Relaxed structures: GeSi3C4

Biaxial strain was applied to GeSi3C4 in the (001) plane. Positive strain is tensile. Indices refer to the conventional cell of the ordered crystal (Pmm2). The atoms and the rest of the lattice relaxed, so that the only stress is the imposed one.

GeSi3C4 (Pmm2), unstable to distortion according to a learned potential, relaxed in LDA (GPAW):
{"group": "Pmm2", "cell": {"a": 2.568, "b": 2.809, "c": 12.005}, "sites": [["C", "1a", 0, 0, 0.4771], ["C", "1b", 0, 0.5, 0.4015], ["C", "1c", 0.5, 0, 0.5468], ["C", "1d", 0.5, 0.5, 0.332], ["Ge", "1a", 0, 0, 0.0422], ["Si", "1b", 0, 0.5, 0.8221], ["Si", "1c", 0.5, 0, 0.2289], ["Si", "1d", 0.5, 0.5, 0.6493]]}

GeSi3C4 (Pmm2), -1% biaxial strain in the (001) plane, relaxed in r2SCAN+rVV10 (VASP):
{"group": "Pmm2", "cell": {"a": 2.576, "b": 2.824, "c": 12.217}, "sites": [["C", "1a", 0, 0, 0.4766], ["C", "1b", 0, 0.5, 0.4019], ["C", "1c", 0.5, 0, 0.5468], ["C", "1d", 0.5, 0.5, 0.3319], ["Ge", "1a", 0, 0, 0.0503], ["Si", "1b", 0, 0.5, 0.8142], ["Si", "1c", 0.5, 0, 0.232], ["Si", "1d", 0.5, 0.5, 0.6462]]}

GeSi3C4 (Pmm2), -1% biaxial strain in the (001) plane, relaxed in rev-vdW-DF2 (VASP):
{"group": "Pmm2", "cell": {"a": 2.579, "b": 2.827, "c": 12.241}, "sites": [["C", "1a", 0, 0, 0.4769], ["C", "1b", 0, 0.5, 0.4018], ["C", "1c", 0.5, 0, 0.5464], ["C", "1d", 0.5, 0.5, 0.3325], ["Ge", "1a", 0, 0, 0.0461], ["Si", "1b", 0, 0.5, 0.818], ["Si", "1c", 0.5, 0, 0.2309], ["Si", "1d", 0.5, 0.5, 0.6474]]}

GeSi3C4 (Pmm2), -1% biaxial strain in the (001) plane, relaxed in LDA (CP2K):
{"group": "Pmm2", "cell": {"a": 2.544, "b": 2.779, "c": 12.026}, "sites": [["C", "1a", 0, 0, 0.477], ["C", "1b", 0, 0.5, 0.4016], ["C", "1c", 0.5, 0, 0.547], ["C", "1d", 0.5, 0.5, 0.3318], ["Ge", "1a", 0, 0, 0.043], ["Si", "1b", 0, 0.5, 0.8215], ["Si", "1c", 0.5, 0, 0.2289], ["Si", "1d", 0.5, 0.5, 0.6492]]}

GeSi3C4 (Pmm2), -2% biaxial strain in the (001) plane, relaxed in r2SCAN+rVV10 (VASP):
{"group": "Pmm2", "cell": {"a": 2.55, "b": 2.796, "c": 12.229}, "sites": [["C", "1a", 0, 0, 0.4768], ["C", "1b", 0, 0.5, 0.4018], ["C", "1c", 0.5, 0, 0.5467], ["C", "1d", 0.5, 0.5, 0.3321], ["Ge", "1a", 0, 0, 0.0486], ["Si", "1b", 0, 0.5, 0.8157], ["Si", "1c", 0.5, 0, 0.2311], ["Si", "1d", 0.5, 0.5, 0.6472]]}

GeSi3C4 (Pmm2), -2% biaxial strain in the (001) plane, relaxed in rev-vdW-DF2 (VASP):
{"group": "Pmm2", "cell": {"a": 2.553, "b": 2.798, "c": 12.249}, "sites": [["C", "1a", 0, 0, 0.477], ["C", "1b", 0, 0.5, 0.4017], ["C", "1c", 0.5, 0, 0.5464], ["C", "1d", 0.5, 0.5, 0.3325], ["Ge", "1a", 0, 0, 0.0438], ["Si", "1b", 0, 0.5, 0.8201], ["Si", "1c", 0.5, 0, 0.2299], ["Si", "1d", 0.5, 0.5, 0.6484]]}

GeSi3C4 (Pmm2), -2% biaxial strain in the (001) plane, relaxed in LDA (CP2K):
{"group": "Pmm2", "cell": {"a": 2.519, "b": 2.751, "c": 12.05}, "sites": [["C", "1a", 0, 0, 0.4771], ["C", "1b", 0, 0.5, 0.4015], ["C", "1c", 0.5, 0, 0.5469], ["C", "1d", 0.5, 0.5, 0.332], ["Ge", "1a", 0, 0, 0.0416], ["Si", "1b", 0, 0.5, 0.8228], ["Si", "1c", 0.5, 0, 0.2283], ["Si", "1d", 0.5, 0.5, 0.65]]}

GeSi3C4 (Pmm2), -3% biaxial strain in the (001) plane, relaxed in r2SCAN+rVV10 (VASP):
{"group": "Pmm2", "cell": {"a": 2.524, "b": 2.767, "c": 12.248}, "sites": [["C", "1a", 0, 0, 0.4769], ["C", "1b", 0, 0.5, 0.4017], ["C", "1c", 0.5, 0, 0.5466], ["C", "1d", 0.5, 0.5, 0.3323], ["Ge", "1a", 0, 0, 0.0469], ["Si", "1b", 0, 0.5, 0.8173], ["Si", "1c", 0.5, 0, 0.2303], ["Si", "1d", 0.5, 0.5, 0.648]]}

GeSi3C4 (Pmm2), -3% biaxial strain in the (001) plane, relaxed in rev-vdW-DF2 (VASP):
{"group": "Pmm2", "cell": {"a": 2.527, "b": 2.769, "c": 12.28}, "sites": [["C", "1a", 0, 0, 0.4771], ["C", "1b", 0, 0.5, 0.4017], ["C", "1c", 0.5, 0, 0.5463], ["C", "1d", 0.5, 0.5, 0.3328], ["Ge", "1a", 0, 0, 0.0425], ["Si", "1b", 0, 0.5, 0.8212], ["Si", "1c", 0.5, 0, 0.2294], ["Si", "1d", 0.5, 0.5, 0.649]]}

GeSi3C4 (Pmm2), -3% biaxial strain in the (001) plane, relaxed in LDA (GPAW):
{"group": "Pmm2", "cell": {"a": 2.491, "b": 2.724, "c": 12.101}, "sites": [["C", "1a", 0, 0, 0.4777], ["C", "1b", 0, 0.5, 0.4015], ["C", "1c", 0.5, 0, 0.5465], ["C", "1d", 0.5, 0.5, 0.333], ["Ge", "1a", 0, 0, 0.037], ["Si", "1b", 0, 0.5, 0.8257], ["Si", "1c", 0.5, 0, 0.2268], ["Si", "1d", 0.5, 0.5, 0.6518]]}

GeSi3C4 (Pmm2), -3% biaxial strain in the (001) plane, other dimensions held, relaxed in r2SCAN+rVV10 (VASP):
{"group": "Pmm2", "cell": {"a": 2.524, "b": 2.767, "c": 12.231}, "sites": [["C", "1a", 0, 0, 0.477], ["C", "1b", 0, 0.5, 0.4017], ["C", "1c", 0.5, 0, 0.5467], ["C", "1d", 0.5, 0.5, 0.3322], ["Ge", "1a", 0, 0, 0.0464], ["Si", "1b", 0, 0.5, 0.8178], ["Si", "1c", 0.5, 0, 0.2301], ["Si", "1d", 0.5, 0.5, 0.6482]]}

GeSi3C4 (Pmm2), -3% biaxial strain in the (001) plane, other dimensions held, relaxed in rev-vdW-DF2 (VASP):
{"group": "Pmm2", "cell": {"a": 2.527, "b": 2.769, "c": 12.219}, "sites": [["C", "1a", 0, 0, 0.4772], ["C", "1b", 0, 0.5, 0.4016], ["C", "1c", 0.5, 0, 0.5467], ["C", "1d", 0.5, 0.5, 0.3324], ["Ge", "1a", 0, 0, 0.0413], ["Si", "1b", 0, 0.5, 0.8225], ["Si", "1c", 0.5, 0, 0.2286], ["Si", "1d", 0.5, 0.5, 0.6498]]}

GeSi3C4 (Pmm2), -3% biaxial strain in the (001) plane, other dimensions held, relaxed in LDA (CP2K):
{"group": "Pmm2", "cell": {"a": 2.493, "b": 2.723, "c": 12.005}, "sites": [["C", "1a", 0, 0, 0.4775], ["C", "1b", 0, 0.5, 0.4014], ["C", "1c", 0.5, 0, 0.5473], ["C", "1d", 0.5, 0.5, 0.3318], ["Ge", "1a", 0, 0, 0.0385], ["Si", "1b", 0, 0.5, 0.8252], ["Si", "1c", 0.5, 0, 0.2267], ["Si", "1d", 0.5, 0.5, 0.6516]]}
